Relaxed structures: Ba2AgAuAs2

One point defect at a time was put into Ba2AgAuAs2: Ag vacancy; Ba vacancy; Au vacancy. The perfect cell has 24 atoms. Its lattice was held, and the atoms relaxed.

A neutral Ag vacancy in Ba2AgAuAs2 (P-6m2), 24-atom cell, relaxed in r2SCAN:
{"group": "P-6m2", "cell": {"a": 9.197, "c": 9.071}, "sites": [["Ag", "3j", 0.1684, 0.3368, 0], ["As", "1a", 0, 0, 0], ["As", "1f", "2/3", "1/3", 0.5], ["As", "3j", 0.0003, 0.5002, 0], ["As", "3k", 0.1655, 0.331, 0.5], ["Au", "1b", 0, 0, 0.5], ["Au", "3k", 0.0006, 0.5003, 0.5], ["Ba", "2h", "1/3", "2/3", 0.2465], ["Ba", "6n", 0.3413, 0.1707, 0.2411]]}

A neutral Ag vacancy in Ba2AgAuAs2 (P-6m2), 24-atom cell, relaxed in PBEsol:
{"group": "P-6m2", "cell": {"a": 9.082, "c": 8.936}, "sites": [["Ag", "3j", 0.1683, 0.3366, 0], ["As", "1a", 0, 0, 0], ["As", "1f", "2/3", "1/3", 0.5], ["As", "3j", 0.5003, 0.0005, 0], ["As", "3k", 0.1655, 0.331, 0.5], ["Au", "1b", 0, 0, 0.5], ["Au", "3k", 0.0004, 0.5002, 0.5], ["Ba", "2h", "1/3", "2/3", 0.2466], ["Ba", "6n", 0.3412, 0.1706, 0.2412]]}

A neutral Ba vacancy in Ba2AgAuAs2 (P-6m2), 24-atom cell, relaxed in r2SCAN:
{"group": "P3m1", "cell": {"a": 9.197, "c": 9.071}, "sites": [["Ag", "1b", "1/3", "2/3", 0.9951], ["Ag", "3d", 0.3241, 0.1621, 0.0087], ["As", "1b", "1/3", "2/3", 0.4991], ["As", "1c", "2/3", "1/3", 0.0044], ["As", "3d", 0.1684, 0.3367, 0.9935], ["As", "3d", 0.3331, 0.1666, 0.5002], ["Au", "1c", "2/3", "1/3", 0.503], ["Au", "3d", 0.1639, 0.3279, 0.4968], ["Ba", "1a", 0, 0, 0.7495], ["Ba", "3d", 0.0013, 0.5007, 0.2503], ["Ba", "3d", 0.5007, 0.0013, 0.75]]}

A neutral Ba vacancy in Ba2AgAuAs2 (P-6m2), 24-atom cell, relaxed in PBEsol:
{"group": "P3m1", "cell": {"a": 9.082, "c": 8.936}, "sites": [["Ag", "1b", "1/3", "2/3", 0.9957], ["Ag", "3d", 0.3256, 0.1628, 0.0084], ["As", "1b", "1/3", "2/3", 0.5002], ["As", "1c", "2/3", "1/3", 0.0039], ["As", "3d", 0.1679, 0.3358, 0.9939], ["As", "3d", 0.3326, 0.1663, 0.4992], ["Au", "1c", "2/3", "1/3", 0.5025], ["Au", "3d", 0.1644, 0.3289, 0.4971], ["Ba", "1a", 0, 0, 0.7495], ["Ba", "3d", 0.0015, 0.5008, 0.2505], ["Ba", "3d", 0.5008, 0.0016, 0.7501]]}

A neutral Au vacancy in Ba2AgAuAs2 (P-6m2), 24-atom cell, relaxed in r2SCAN:
{"group": "P-6m2", "cell": {"a": 9.197, "c": 9.071}, "sites": [["Ag", "1a", 0, 0, 0], ["Ag", "3j", 0.5002, 0.0004, 0], ["As", "1b", 0, 0, 0.5], ["As", "1c", "1/3", "2/3", 0], ["As", "3j", 0.3317, 0.1658, 0], ["As", "3k", 0.5006, 0.0011, 0.5], ["Au", "3k", 0.3391, 0.1695, 0.5], ["Ba", "2i", "2/3", "1/3", 0.2519], ["Ba", "6n", 0.169, 0.338, 0.256]]}

A neutral Au vacancy in Ba2AgAuAs2 (P-6m2), 24-atom cell, relaxed in PBEsol:
{"group": "P-6m2", "cell": {"a": 9.082, "c": 8.936}, "sites": [["Ag", "1e", "2/3", "1/3", 0], ["Ag", "3j", 0.1668, 0.3336, 0], ["As", "1a", 0, 0, 0], ["As", "1f", "2/3", "1/3", 0.5], ["As", "3j", 0.5009, 0.0017, 0], ["As", "3k", 0.1666, 0.3331, 0.5], ["Au", "3k", 0.0051, 0.5026, 0.5], ["Ba", "2h", "1/3", "2/3", 0.2521], ["Ba", "6n", 0.3285, 0.1643, 0.2561]]}
